Relaxed structures: Au6CdZrSe6

Biaxial strain was applied to Au6CdZrSe6 in the (0001) plane. Positive strain is tensile. Indices refer to the conventional cell of the ordered crystal (R3). The atoms and the rest of the lattice relaxed, so that the only stress is the imposed one.

Au6CdZrSe6 (R3), relaxed in PBEsol (GPAW):
{"group": "R3", "cell": {"a": 7.704, "c": 19.736}, "sites": [["Au", "9b", 0.0565, 0.7877, 0.9827], ["Au", "9b", 0.1115, 0.4365, 0.3493], ["Cd", "3a", 0, 0, 0.2252], ["Se", "9b", 0.0078, 0.6315, 0.0983], ["Se", "9b", 0.01, 0.3131, 0.8921], ["Zr", "3a", 0, 0, 0.8079]]}

Au6CdZrSe6 (R3), -0.75% biaxial strain in the (0001) plane, relaxed in PBEsol (GPAW):
{"group": "R3", "cell": {"a": 7.647, "c": 19.842}, "sites": [["Au", "9b", 0.0118, 0.2326, 0.317], ["Au", "9b", 0.1215, 0.7221, 0.6844], ["Cd", "3a", 0, 0, 0.7754], ["Se", "9b", 0.0279, 0.3546, 0.7745], ["Se", "9b", 0.0395, 0.6971, 0.2348], ["Zr", "3a", 0, 0, 0.1922]]}

Au6CdZrSe6 (R3), +0.75% biaxial strain in the (0001) plane, relaxed in PBEsol (GPAW):
{"group": "R3", "cell": {"a": 7.762, "c": 19.627}, "sites": [["Au", "9b", 0.0039, 0.2274, 0.3176], ["Au", "9b", 0.1195, 0.725, 0.6838], ["Cd", "3a", 0, 0, 0.7737], ["Se", "9b", 0.032, 0.3526, 0.7747], ["Se", "9b", 0.0465, 0.7068, 0.2354], ["Zr", "3a", 0, 0, 0.1919]]}

Au6CdZrSe6 (R3), +1.5% biaxial strain in the (0001) plane, relaxed in PBEsol (GPAW) (doubtful):
{"group": "R3", "cell": {"a": 7.82, "c": 19.533}, "sites": [["Au", "9b", 0.0012, 0.2256, 0.6823], ["Au", "9b", 0.0563, 0.6057, 0.6497], ["Cd", "3a", 0, 0, 0.2272], ["Se", "9b", 0.0052, 0.6212, 0.0976], ["Se", "9b", 0.0151, 0.3147, 0.892], ["Zr", "3a", 0, 0, 0.8082]]}

Au6CdZrSe6 (R3), +1.5% biaxial strain in the (0001) plane, other dimensions held, relaxed in PBEsol (GPAW):
{"group": "R3", "cell": {"a": 7.82, "c": 19.736}, "sites": [["Au", "9b", 0.0017, 0.2254, 0.6813], ["Au", "9b", 0.0464, 0.6028, 0.6505], ["Cd", "3a", 0, 0, 0.2262], ["Se", "9b", 0.0061, 0.6184, 0.0977], ["Se", "9b", 0.0176, 0.3118, 0.8929], ["Zr", "3a", 0, 0, 0.8069]]}
